Trigonal NaLi2PBr6 from first principles

NaLi2PBr6 was derived from KLi2AsBr6 (R-3) by replacing K by Na, then replacing As by P.

How was it computed?
Structure relaxed by r2SCAN in our DFT code. Relaxed separately: the hybrid HSE06 (VASP), PBEsol (our DFT code) and the machine-learned potential PET-OMat-S.

Computing times, on virtual CPUs of a shared AMD EPYC server
Method | k-points | One run
r2SCAN (our DFT code) | 5×5×5 | 34 s on 1 CPU
PBEsol (our DFT code) | 5×5×5 | 28 s on 1 CPU
r2SCAN+D3(BJ)-ATM (our DFT code) | 5×5×5 | 26 s on 1 CPU
HSE06 (VASP) | 3×3×3 | not given
PET-OMat-S | n/a | under 1 s on 1 CPU
One run is the wall time to compute the 10-atom cell from scratch, at fixed geometry with those k-points, plus any analysis of its bands, orbitals and charges, which differs between methods. Semilocal runs correct the energies, forces and stresses of HSE06 (VASP) for a coarse k-mesh, and a single run's time leaves them out.

The formation energy's elemental references include the Br2 molecule and orthorhombic P. The HSE06 k-mesh is coarse, which can put its gap about 0.05 eV off.

Where are the atoms?
data_NaLi2PBr6
_symmetry_space_group_name_H-M 'R-3'
_symmetry_Int_Tables_number 148
_cell_length_a 6.668
_cell_length_b 6.668
_cell_length_c 20.477
_cell_angle_alpha 90
_cell_angle_beta 90
_cell_angle_gamma 120
loop_
_atom_site_label
_atom_site_fract_x
_atom_site_fract_y
_atom_site_fract_z
Li1 0 0 0.1728
Na1 0 0 0
P1 0 0 0.5
Br1 0.0152 0.3496 0.2395

Na has 6 Br at 2.97 Å; Li has 6 Br at 2.66 to 2.79 Å; P has 6 Br at 2.59 Å.

What does the calculation predict?
Property | r2SCAN | HSE06 | PBEsol | PET-OMat-S
Band gap (eV) | 3.06 | 3.62 | 2.80 | n/a
Formation energy (eV/atom) | −1.248 | −1.124 | −1.165 | −1.149
Volume per atom (Å³) | 26.28 | 26.73 | 25.78 | 27.35
Mean static permittivity | 19.5 | n/a | 14.7 | n/a
Bulk modulus (GPa) | n/a | n/a | 15 | 16
Harmonic-mean hole mass (m_e) | n/a | 2.96 | 2.52 | n/a
Long-wavelength refractive index | 1.98 | n/a | 2.05 | n/a

In r2SCAN the gap is indirect; the valence edge is mainly Br p; the conduction edge is mainly P p and Br p.

What is known of its stability?
At 0 K, r2SCAN finds no imaginary vibration at the zone centre.